Au4In7Sb (P-43m)

This crystal was built from AuIn2 (Fm-3m) by replacing 12.5% of the In by Pd in an ordered pattern, then replacing Pd by Sb.

Method
We optimised the atoms and lattice with plane-wave r2SCAN in our DFT code, keeping the symmetry. For comparison we relaxed it with PBEsol (our DFT code), the machine-learned potential PET-OMAD-S and AM05 (VASP).

Computing times, on virtual CPUs of a shared AMD EPYC server
Method | k-points | One run
r2SCAN (our DFT code) | 5×5×5 | 73 s on 1 CPU
r2SCAN (VASP) | 5×5×5 | not given
PBEsol (our DFT code) | 5×5×5 | 44 s on 1 CPU
AM05 (VASP) | 5×5×5 | not given
MS-PBEl (VASP) | 5×5×5 | not given
r2SCAN+SOC (our DFT code) | 5×5×5 | 78 s on 2 CPUs
HSE06 (our DFT code) | 5×5×5 | 70 s on 8 CPUs
PET-OMAD-S | n/a | under 1 s on 1 CPU
One run is the wall time to compute the 12-atom cell from scratch, at fixed geometry with those k-points, plus any analysis of its bands, orbitals and charges, which differs between methods.

The density of states is a broadened average over interpolated bands, and can be 20% or more from the value at the Fermi level itself.

Properties
Property | r2SCAN | PBEsol | PET-OMAD-S | AM05
Formation energy (eV/atom) | −0.268 | −0.223 | −0.215 | −0.216
Volume per atom (Å³) | 24.09 | 23.68 | 23.57 | 23.67
Bulk modulus (GPa) | n/a | 71 | 70 | n/a
Density of states within 0.4 eV of E_F (states/eV per atom) | 0.29 | 0.30 | n/a | 0.30
Shear modulus (GPa) | n/a | 18 | 13 | n/a
Debye temperature from elasticity (K) | n/a | 158 | 134 | n/a
Highest phonon at Γ (cm⁻¹) | 146 | 147 | 147 | n/a

It has no band gap in r2SCAN. It has none in HSE06 either. With 6×6×6 k-points in place of 5×5×5, r2SCAN gives a density of states within 0.4 eV of E_F of 0.32 states/eV per atom.

Stability
At 0 K, r2SCAN finds no imaginary vibration at the zone centre.

Structure
data_Au4In7Sb
_symmetry_space_group_name_H-M 'P-43m'
_symmetry_Int_Tables_number 215
_cell_length_a 6.612
_cell_length_b 6.612
_cell_length_c 6.612
_cell_angle_alpha 90
_cell_angle_beta 90
_cell_angle_gamma 90
loop_
_atom_site_label
_atom_site_fract_x
_atom_site_fract_y
_atom_site_fract_z
Sb1 0 0 0
In1 0 0.5 0.5
In2 0.5 0.5 0.5
In3 0 0 0.5
Au1 0.2536 0.2536 0.2536